Relaxed structures: MgCdSe2

In MgCdSe2, one Se atom in 18 (site 5 of 6) was replaced by Cl, Br or Te. All runs used one cell of 36 atoms, in which the atoms and the lattice relaxed.

MgCdSe2 (Cm), relaxed in r2SCAN:
{"group": "Cm", "cell": {"a": 15.747, "b": 4.282, "c": 10.162, "beta": 105.21}, "sites": [["Cd", "2a", 0.2203, 0, 0.4456], ["Cd", "2a", 0.2777, 0, 0.0573], ["Cd", "2a", 0.391, 0.5, 0.7769], ["Mg", "2a", 0.055, 0.5, 0.1119], ["Mg", "2a", 0.1106, 0.5, 0.7209], ["Mg", "2a", 0.4462, 0.5, 0.3865], ["Se", "2a", 0.0933, 0, 0.5739], ["Se", "2a", 0.147, 0, 0.1787], ["Se", "2a", 0.261, 0.5, 0.8984], ["Se", "2a", 0.3219, 0.5, 0.5093], ["Se", "2a", 0.4334, 0, 0.2403], ["Se", "2a", 0.4909, 0, 0.852]]}

MgCdSe2 (Cm), relaxed in r2SCAN+D4:
{"group": "Cm", "cell": {"a": 15.691, "b": 4.267, "c": 10.125, "beta": 105.23}, "sites": [["Cd", "2a", 0.2203, 0, 0.4457], ["Cd", "2a", 0.2777, 0, 0.0573], ["Cd", "2a", 0.391, 0.5, 0.7768], ["Mg", "2a", 0.055, 0.5, 0.112], ["Mg", "2a", 0.1105, 0.5, 0.7209], ["Mg", "2a", 0.4463, 0.5, 0.3864], ["Se", "2a", 0.0932, 0, 0.574], ["Se", "2a", 0.147, 0, 0.1787], ["Se", "2a", 0.2609, 0.5, 0.8983], ["Se", "2a", 0.322, 0.5, 0.5091], ["Se", "2a", 0.4334, 0, 0.2404], ["Se", "2a", 0.491, 0, 0.8521]]}

Cl substituting for Se (site 5 of 6) in MgCdSe2 (Cm), 1 in 18, relaxed in r2SCAN:
36
Lattice="-7.9213 6.439 0.0012 7.9213 6.439 -0.0012 2.698 0 -9.8387" pbc="T T T"
Cd 7.206 4.293 -9.422
Cd -0.984 6.424 -9.265
Cd 6.937 8.601 -9.266
Mg 3.246 2.142 -8.749
Mg 3.246 6.443 -8.749
Mg 3.3 10.732 -8.734
Cl 4.414 4.293 -8.132
Se -3.376 6.471 -8.076
Se 4.545 8.553 -8.077
Se 1.013 2.167 -7.48
Se 1.013 6.419 -7.48
Se 1.032 10.732 -7.448
Mg 0.771 4.293 -6.03
Mg 8.74 6.459 -6.041
Mg 0.819 8.565 -6.04
Cd -2.978 6.419 -5.438
Cd 4.943 8.605 -5.44
Cd 5.031 4.293 -5.239
Se 6.432 6.473 -4.866
Se -1.489 8.551 -4.865
Se -1.512 4.293 -4.834
Se 2.608 4.293 -4.202
Se -5.318 6.438 -4.171
Se 2.603 8.587 -4.173
Mg 2.489 2.149 -2.741
Mg 2.489 6.436 -2.741
Mg 2.466 10.732 -2.72
Cd -1.164 4.293 -2.203
Cd 6.82 6.475 -2.218
Cd -1.101 8.549 -2.217
Se 0.268 2.184 -1.441
Se 0.268 6.401 -1.441
Se 0.221 10.732 -1.442
Se -3.532 4.293 -1
Se 4.416 6.476 -1.024
Se -3.506 8.548 -1.023

Cl substituting for Se (site 5 of 6) in MgCdSe2 (Cm), 1 in 18, relaxed in PBEsol:
36
Lattice="-7.8634 6.4155 0.0028 7.8634 6.4155 -0.0028 2.6802 0 -9.7929" pbc="T T T"
Cd 7.17 4.277 -9.405
Cd -0.974 6.395 -9.218
Cd 6.89 8.575 -9.221
Mg 3.243 2.147 -8.711
Mg 3.243 6.407 -8.711
Mg 3.274 10.693 -8.694
Cl 4.439 4.277 -8.078
Se -3.338 6.446 -8.03
Se 4.525 8.524 -8.032
Se 1.004 2.163 -7.455
Se 1.004 6.391 -7.455
Se 1.002 10.693 -7.422
Mg 0.751 4.277 -6.004
Mg 8.669 6.44 -6.02
Mg 0.805 8.529 -6.017
Cd -2.956 6.394 -5.414
Cd 4.907 8.575 -5.417
Cd 5.008 4.277 -5.21
Se -1.521 4.277 -4.795
Se 6.371 6.456 -4.827
Se -1.493 8.513 -4.824
Se 2.6 4.277 -4.197
Se -5.272 6.412 -4.158
Se 2.591 8.558 -4.161
Mg 2.474 2.143 -2.737
Mg 2.474 6.411 -2.737
Mg 2.45 10.693 -2.708
Cd -1.16 4.277 -2.188
Cd 6.764 6.452 -2.202
Cd -1.099 8.518 -2.199
Se 0.252 2.177 -1.446
Se 0.252 6.377 -1.446
Se 0.2 10.693 -1.444
Se -3.502 4.277 -0.979
Se 4.385 6.461 -1.006
Se -3.478 8.509 -1.003

Cl substituting for Se (site 5 of 6) in MgCdSe2 (Cm), 1 in 18, relaxed in r2SCAN+D4:
36
Lattice="-7.8917 6.4161 0.0021 7.8917 6.4161 -0.0021 2.689 0 -9.7989" pbc="T T T"
Cd 7.155 4.277 -9.368
Cd -0.978 6.402 -9.226
Cd 6.914 8.569 -9.229
Mg 3.238 2.134 -8.713
Mg 3.238 6.421 -8.713
Mg 3.287 10.693 -8.699
Cl 4.405 4.277 -8.097
Se -3.362 6.447 -8.042
Se 4.529 8.524 -8.045
Se 1.013 2.16 -7.449
Se 1.013 6.395 -7.449
Se 1.03 10.693 -7.416
Mg 0.77 4.277 -6.006
Mg 8.709 6.436 -6.019
Mg 0.818 8.535 -6.017
Cd -2.969 6.397 -5.413
Cd 4.923 8.574 -5.415
Cd 5.011 4.277 -5.236
Se 6.409 6.45 -4.851
Se -1.505 4.277 -4.816
Se -1.483 8.521 -4.849
Se 2.6 4.277 -4.186
Se -5.3 6.415 -4.151
Se 2.591 8.556 -4.153
Mg 2.482 2.143 -2.73
Mg 2.482 6.412 -2.73
Mg 2.457 10.693 -2.709
Cd -1.159 4.277 -2.194
Cd 6.794 6.452 -2.211
Cd -1.098 8.519 -2.209
Se 0.269 2.177 -1.435
Se 0.269 6.378 -1.435
Se 0.221 10.693 -1.437
Se -3.519 4.277 -0.996
Se 4.4 6.451 -1.019
Se -3.492 8.52 -1.017

Cl substituting for Se (site 5 of 6) in MgCdSe2 (Cm), 1 in 18, relaxed in HSE06:
36
Lattice="-7.9377 6.4506 0.0006 7.9377 6.4506 -0.0006 2.7028 0 -9.8601" pbc="T T T"
Cd 7.249 4.3 -9.46
Cd -0.996 6.439 -9.286
Cd 6.942 8.612 -9.287
Mg 3.241 2.147 -8.77
Mg 3.241 6.454 -8.77
Mg 3.309 10.751 -8.757
Cl 4.39 4.3 -8.143
Se -3.39 6.486 -8.093
Se 4.548 8.566 -8.094
Se 1.003 2.168 -7.498
Se 1.003 6.433 -7.498
Se 1.034 10.751 -7.47
Mg 8.762 6.469 -6.054
Mg 0.824 8.582 -6.053
Mg 0.771 4.3 -6.045
Cd -2.979 6.433 -5.456
Cd 4.959 8.619 -5.457
Cd 5.051 4.3 -5.212
Se 6.448 6.484 -4.871
Se -1.49 8.567 -4.87
Se -1.518 4.3 -4.841
Se 2.616 4.3 -4.212
Se -5.322 6.45 -4.185
Se 2.616 8.601 -4.186
Mg 2.494 2.153 -2.746
Mg 2.494 6.448 -2.746
Mg 2.479 10.751 -2.728
Cd -1.168 4.3 -2.206
Cd 6.838 6.487 -2.218
Cd -1.099 8.564 -2.218
Se 0.226 10.751 -1.45
Se 0.267 2.188 -1.447
Se 0.267 6.412 -1.447
Se -3.54 4.3 -0.996
Se 4.427 6.487 -1.027
Se -3.511 8.565 -1.026

Br substituting for Se (site 5 of 6) in MgCdSe2 (Cm), 1 in 18, relaxed in r2SCAN:
36
Lattice="-7.933 6.4606 0.0046 7.933 6.4606 -0.0046 2.7061 0 -9.8579" pbc="T T T"
Cd 7.272 4.307 -9.486
Cd -0.989 6.444 -9.292
Cd 6.944 8.631 -9.297
Mg 3.208 2.061 -8.786
Mg 3.208 6.553 -8.786
Mg 3.305 10.768 -8.751
Br 4.534 4.307 -8.117
Se -3.374 6.469 -8.083
Se 4.559 8.606 -8.087
Se 1 2.166 -7.489
Se 1 6.448 -7.489
Se 1.035 10.768 -7.466
Mg 8.75 6.474 -6.053
Mg 0.778 4.307 -6.044
Mg 0.817 8.601 -6.049
Cd -2.981 6.435 -5.439
Cd 4.952 8.64 -5.443
Cd 5.045 4.307 -5.173
Se 6.442 6.501 -4.874
Se -1.491 8.574 -4.87
Se -1.507 4.307 -4.844
Se 2.601 4.307 -4.194
Se -5.329 6.456 -4.177
Se 2.604 8.619 -4.181
Mg 2.491 2.149 -2.747
Mg 2.491 6.465 -2.747
Mg 2.47 10.768 -2.726
Cd -1.167 4.307 -2.209
Cd 6.837 6.493 -2.233
Cd -1.096 8.582 -2.228
Se 0.263 2.186 -1.454
Se 0.263 6.428 -1.454
Se 0.221 10.768 -1.445
Se -3.536 4.307 -1.003
Se 4.429 6.505 -1.039
Se -3.504 8.57 -1.035

Br substituting for Se (site 5 of 6) in MgCdSe2 (Cm), 1 in 18, relaxed in PBEsol:
36
Lattice="-7.8766 6.4327 0.0049 7.8766 6.4327 -0.0049 2.6873 0 -9.8115" pbc="T T T"
Cd 7.211 4.288 -9.445
Cd 6.897 8.595 -9.252
Cd -0.979 6.415 -9.247
Mg 3.194 2.058 -8.751
Mg 3.194 6.519 -8.751
Mg 3.282 10.721 -8.713
Br 4.538 4.288 -8.073
Se -3.335 6.441 -8.036
Se 4.542 8.569 -8.041
Se 0.984 2.159 -7.462
Se 0.984 6.418 -7.462
Se 1.011 10.721 -7.438
Mg 0.76 4.288 -6.016
Mg 8.68 6.448 -6.027
Mg 0.804 8.562 -6.023
Cd -2.957 6.408 -5.414
Cd 4.92 8.602 -5.419
Cd 5.019 4.288 -5.162
Se -1.516 4.288 -4.805
Se 6.382 6.477 -4.832
Se -1.495 8.533 -4.827
Se 2.597 4.288 -4.188
Se -5.28 6.426 -4.165
Se 2.597 8.583 -4.17
Mg 2.483 2.142 -2.741
Mg 2.483 6.435 -2.741
Mg 2.457 10.721 -2.714
Cd -1.164 4.288 -2.194
Cd 6.783 6.464 -2.214
Cd -1.094 8.546 -2.21
Se 0.248 2.178 -1.464
Se 0.248 6.399 -1.464
Se 0.205 10.721 -1.448
Se -3.505 4.288 -0.981
Se 4.403 6.481 -1.018
Se -3.473 8.529 -1.013

Br substituting for Se (site 5 of 6) in MgCdSe2 (Cm), 1 in 18, relaxed in r2SCAN+D4:
36
Lattice="-7.9035 6.437 0.0058 7.9035 6.437 -0.0058 2.6976 0 -9.8198" pbc="T T T"
Cd 7.237 4.291 -9.447
Cd -0.983 6.421 -9.254
Cd 6.921 8.599 -9.26
Mg 3.201 2.056 -8.75
Mg 3.201 6.526 -8.75
Mg 3.293 10.728 -8.717
Br 4.525 4.291 -8.086
Se -3.361 6.445 -8.05
Se 4.543 8.575 -8.056
Se 1.001 2.16 -7.46
Se 1.001 6.423 -7.46
Se 1.032 10.728 -7.436
Mg 0.775 4.291 -6.021
Mg 8.719 6.451 -6.033
Mg 0.815 8.569 -6.028
Cd -2.973 6.411 -5.414
Cd 4.93 8.609 -5.42
Cd 5.026 4.291 -5.159
Se 6.419 6.479 -4.86
Se -1.484 8.541 -4.855
Se -1.501 4.291 -4.826
Se 2.59 4.291 -4.178
Se -5.311 6.432 -4.157
Se 2.592 8.588 -4.163
Mg 2.483 2.142 -2.737
Mg 2.483 6.441 -2.737
Mg 2.459 10.728 -2.715
Cd -1.163 4.291 -2.201
Cd 6.813 6.471 -2.227
Cd -1.091 8.549 -2.222
Se 0.264 2.18 -1.447
Se 0.264 6.403 -1.447
Se 0.219 10.728 -1.438
Se -3.523 4.291 -1
Se 4.414 6.483 -1.037
Se -3.49 8.537 -1.032

Br substituting for Se (site 5 of 6) in MgCdSe2 (Cm), 1 in 18, relaxed in HSE06:
36
Lattice="-7.9487 6.4695 0.0024 7.9487 6.4695 -0.0024 2.7088 0 -9.8742" pbc="T T T"
Cd 7.268 4.313 -9.484
Cd -0.999 6.46 -9.31
Cd 6.95 8.635 -9.312
Mg 3.197 2.058 -8.806
Mg 3.197 6.568 -8.806
Mg 3.311 10.783 -8.773
Br 4.507 4.313 -8.126
Se -3.388 6.479 -8.098
Se 4.561 8.617 -8.101
Se 0.99 2.166 -7.501
Se 0.99 6.46 -7.501
Se 1.038 10.783 -7.484
Mg 0.779 4.313 -6.052
Mg 8.77 6.479 -6.06
Mg 0.822 8.617 -6.057
Cd -2.979 6.451 -5.457
Cd 4.97 8.644 -5.459
Cd 5.053 4.313 -5.186
Se 6.455 6.501 -4.876
Se -1.494 8.594 -4.874
Se -1.516 4.313 -4.848
Se 2.612 4.313 -4.201
Se -5.325 6.467 -4.19
Se 2.623 8.629 -4.192
Mg 2.503 2.152 -2.748
Mg 2.503 6.474 -2.748
Mg 2.488 10.783 -2.733
Cd -1.168 4.313 -2.208
Cd 6.849 6.498 -2.229
Cd -1.1 8.598 -2.227
Se 0.262 2.186 -1.464
Se 0.262 6.44 -1.464
Se 0.232 10.783 -1.456
Se -3.54 4.313 -0.997
Se 4.44 6.506 -1.033
Se -3.509 8.589 -1.031

Te substituting for Se (site 5 of 6) in MgCdSe2 (Cm), 1 in 18, relaxed in r2SCAN:
36
Lattice="-7.9084 6.4504 -0.0039 7.9084 6.4504 0.0039 2.6873 0 -9.8453" pbc="T T T"
Cd 7.042 4.3 -9.334
Cd -0.998 6.462 -9.3
Cd 6.91 8.589 -9.296
Mg 3.156 2.017 -8.772
Mg 3.156 6.584 -8.772
Mg 3.278 10.751 -8.75
Te 4.538 4.3 -8.087
Se -3.367 6.424 -8.081
Se 4.542 8.627 -8.077
Se 0.937 2.131 -7.466
Se 0.937 6.47 -7.466
Se 1.033 10.751 -7.475
Mg 0.803 4.3 -6.042
Mg 8.702 6.435 -6.026
Mg 0.794 8.616 -6.03
Cd -2.929 6.447 -5.453
Cd 4.979 8.604 -5.45
Cd 4.973 4.3 -5.334
Se -1.494 4.3 -4.83
Se 6.417 6.461 -4.819
Se -1.491 8.59 -4.823
Se 2.591 4.3 -4.157
Se -5.282 6.45 -4.198
Se 2.626 8.601 -4.194
Mg 2.501 2.142 -2.736
Mg 2.501 6.459 -2.736
Mg 2.508 10.751 -2.748
Cd -1.129 4.3 -2.196
Cd 6.806 6.452 -2.211
Cd -1.102 8.599 -2.215
Se 0.249 2.145 -1.475
Se 0.249 6.456 -1.475
Se 0.263 10.751 -1.461
Se -3.505 4.3 -0.999
Se 4.432 6.464 -1.026
Se -3.476 8.587 -1.03

Te substituting for Se (site 5 of 6) in MgCdSe2 (Cm), 1 in 18, relaxed in PBEsol:
36
Lattice="-7.8566 6.4213 -0.0013 7.8566 6.4213 0.0013 2.6729 0 -9.7977" pbc="T T T"
Cd 6.994 4.281 -9.288
Cd -0.989 6.433 -9.255
Cd 6.868 8.55 -9.254
Mg 3.135 2.004 -8.735
Mg 3.135 6.558 -8.735
Mg 3.265 10.702 -8.714
Te 4.512 4.281 -8.049
Se -3.327 6.397 -8.032
Se 4.53 8.587 -8.031
Se 0.921 2.121 -7.434
Se 0.921 6.441 -7.434
Se 1.021 10.702 -7.448
Mg 0.797 4.281 -6.013
Mg 8.638 6.404 -6
Mg 0.781 8.579 -6.001
Cd -2.905 6.417 -5.424
Cd 4.952 8.566 -5.423
Cd 4.942 4.281 -5.317
Se -1.495 4.281 -4.794
Se 6.358 6.43 -4.788
Se -1.498 8.553 -4.789
Se -5.236 6.421 -4.183
Se 2.621 8.562 -4.182
Se 2.586 4.281 -4.142
Mg 2.499 2.131 -2.723
Mg 2.499 6.431 -2.723
Mg 2.503 10.702 -2.737
Cd -1.126 4.281 -2.183
Cd 6.762 6.424 -2.202
Cd -1.094 8.559 -2.203
Se 0.24 2.138 -1.482
Se 0.24 6.424 -1.482
Se 0.252 10.702 -1.468
Se -3.472 4.281 -0.976
Se 4.416 6.433 -1.005
Se -3.44 8.55 -1.006

Te substituting for Se (site 5 of 6) in MgCdSe2 (Cm), 1 in 18, relaxed in r2SCAN+D4:
36
Lattice="-7.8798 6.4268 -0.003 7.8798 6.4268 0.003 2.6786 0 -9.8092" pbc="T T T"
Cd 7.018 4.285 -9.3
Cd -0.995 6.438 -9.265
Cd 6.885 8.557 -9.262
Mg 3.144 2.009 -8.739
Mg 3.144 6.56 -8.739
Mg 3.268 10.711 -8.718
Te 4.521 4.285 -8.058
Se -3.355 6.401 -8.051
Se 4.525 8.595 -8.048
Se 0.934 2.123 -7.438
Se 0.934 6.446 -7.438
Se 1.032 10.711 -7.447
Mg 0.802 4.285 -6.021
Mg 8.672 6.411 -6.006
Mg 0.792 8.585 -6.009
Cd -2.919 6.424 -5.431
Cd 4.96 8.572 -5.428
Cd 4.953 4.285 -5.312
Se -1.486 4.285 -4.813
Se 6.395 6.437 -4.804
Se -1.484 8.559 -4.807
Se -5.264 6.427 -4.181
Se 2.616 8.569 -4.178
Se 2.579 4.285 -4.141
Mg 2.493 2.134 -2.726
Mg 2.493 6.435 -2.726
Mg 2.5 10.711 -2.738
Cd -1.124 4.285 -2.189
Cd 6.784 6.428 -2.205
Cd -1.096 8.568 -2.208
Se 0.25 2.137 -1.469
Se 0.25 6.432 -1.469
Se 0.264 10.711 -1.455
Se -3.491 4.285 -0.996
Se 4.417 6.44 -1.025
Se -3.463 8.556 -1.028

Te substituting for Se (site 5 of 6) in MgCdSe2 (Cm), 1 in 18, relaxed in HSE06:
36
Lattice="-7.9142 6.4612 -0.0067 7.9142 6.4612 0.0067 2.6857 0 -9.8584" pbc="T T T"
Cd 7.038 4.307 -9.345
Cd -1.004 6.471 -9.314
Cd 6.91 8.605 -9.308
Mg 3.155 2.021 -8.784
Mg 3.155 6.594 -8.784
Mg 3.275 10.769 -8.762
Te 4.532 4.307 -8.098
Se -3.374 6.435 -8.094
Se 4.54 8.641 -8.087
Se 0.933 2.134 -7.478
Se 0.933 6.481 -7.478
Se 1.025 10.769 -7.487
Mg 0.806 4.307 -6.048
Mg 8.708 6.446 -6.03
Mg 0.794 8.63 -6.037
Cd -2.929 6.457 -5.465
Cd 4.985 8.619 -5.458
Cd 4.981 4.307 -5.347
Se -1.496 4.307 -4.835
Se 6.418 6.471 -4.821
Se -1.496 8.605 -4.828
Se 2.598 4.307 -4.164
Se -5.283 6.461 -4.207
Se 2.631 8.615 -4.2
Mg 2.509 10.769 -2.75
Mg 2.505 2.146 -2.738
Mg 2.505 6.469 -2.738
Cd -1.129 4.307 -2.2
Cd 6.811 6.464 -2.211
Cd -1.103 8.612 -2.218
Se 0.247 2.148 -1.479
Se 0.247 6.467 -1.479
Se 0.26 10.769 -1.465
Se -3.508 4.307 -1
Se 4.435 6.474 -1.022
Se -3.48 8.602 -1.029
